Relaxed structures: TiTa2Si2

Films of TiTa2Si2 with (100) faces were cut to different thicknesses. Each has the bulk's composition, and bare surfaces. Indices refer to the conventional cell of the ordered crystal (P4/mbm). The in-plane lattice was held at the bulk's, and all atoms relaxed.

The (100) surface of TiTa2Si2 (P4/mbm), 6.6 Å film, relaxed in r2SCAN:
10
Lattice="6.6252 0 0 0 3.494 0 0 0 18.5696" pbc="T T F"
Si 0.824 0 6.718
Ta 5.466 1.747 6.705
Ti 3.351 0 7.586
Si 5.811 0 8.525
Ta 1.111 1.747 8.798
Ta 4.423 1.747 9.772
Si 2.499 0 10.044
Ti 0.038 0 10.984
Si 4.137 0 11.851
Ta 2.153 1.747 11.864

The (100) surface of TiTa2Si2 (P4/mbm), 6.6 Å film, relaxed in PBEsol:
10
Lattice="6.6035 0 0 0 3.476 0 0 0 18.5696" pbc="T T F"
Si 0.824 0 6.712
Ta 5.434 1.738 6.719
Ti 3.347 0 7.6
Si 5.794 0 8.532
Ta 1.11 1.738 8.796
Ta 4.411 1.738 9.774
Si 2.492 0 10.038
Ti 0.045 0 10.97
Si 4.126 0 11.858
Ta 2.132 1.738 11.851

The (100) surface of TiTa2Si2 (P4/mbm), 9.9 Å film, relaxed in r2SCAN:
15
Lattice="6.6252 0 0 0 3.494 0 0 0 21.8714" pbc="T T F"
Si 0.81 0 6.701
Ta 5.406 1.747 6.687
Ti 3.313 0 7.591
Si 5.781 0 8.481
Ta 1.089 1.747 8.787
Ta 4.445 1.747 9.803
Si 2.474 0 10.07
Ti 0 0 10.936
Si 4.151 0 11.801
Ta 2.18 1.747 12.069
Ta 5.536 1.747 13.085
Si 0.844 0 13.39
Ti 3.312 0 14.28
Si 5.815 0 15.171
Ta 1.219 1.747 15.184

The (100) surface of TiTa2Si2 (P4/mbm), 9.9 Å film, relaxed in PBEsol:
15
Lattice="6.6035 0 0 0 3.476 0 0 0 21.8714" pbc="T T F"
Si 0.804 0 6.702
Ta 5.366 1.738 6.704
Ti 3.301 0 7.614
Si 5.761 0 8.493
Ta 1.087 1.738 8.79
Ta 4.427 1.738 9.806
Si 2.46 0 10.071
Ti 0 0 10.936
Si 4.143 0 11.8
Ta 2.177 1.738 12.066
Ta 5.516 1.738 13.081
Si 0.843 0 13.378
Ti 3.302 0 14.257
Si 5.8 0 15.169
Ta 1.238 1.738 15.167

The (100) surface of TiTa2Si2 (P4/mbm), 13.2 Å film, relaxed in r2SCAN:
20
Lattice="6.6252 0 0 0 3.494 0 0 0 25.1731" pbc="T T F"
Si 0.841 0 6.7
Ta 5.429 1.747 6.681
Ti 3.333 0 7.577
Si 5.797 0 8.47
Ta 1.097 1.747 8.794
Ta 4.46 1.747 9.792
Si 2.487 0 10.061
Ti 0.011 0 10.929
Si 4.168 0 11.773
Ta 2.189 1.747 12.061
Ta 5.502 1.747 13.112
Si 0.855 0 13.4
Ti 3.324 0 14.244
Si 5.8 0 15.112
Ta 1.148 1.747 15.381
Ta 4.41 1.747 16.379
Si 2.485 0 16.703
Ti 0.021 0 17.596
Si 4.153 0 18.473
Ta 2.117 1.747 18.492

The (100) surface of TiTa2Si2 (P4/mbm), 13.2 Å film, relaxed in PBEsol:
20
Lattice="6.6035 0 0 0 3.476 0 0 0 25.1731" pbc="T T F"
Si 0.835 0 6.708
Ta 5.392 1.738 6.705
Ti 3.325 0 7.606
Si 5.779 0 8.49
Ta 1.097 1.738 8.803
Ta 4.445 1.738 9.801
Si 2.477 0 10.068
Ti 0.015 0 10.935
Si 4.162 0 11.78
Ta 2.188 1.738 12.063
Ta 5.49 1.738 13.11
Si 0.86 0 13.393
Ti 3.316 0 14.238
Si 5.779 0 15.105
Ta 1.144 1.738 15.372
Ta 4.399 1.738 16.37
Si 2.478 0 16.683
Ti 0.023 0 17.567
Si 4.137 0 18.465
Ta 2.09 1.738 18.468
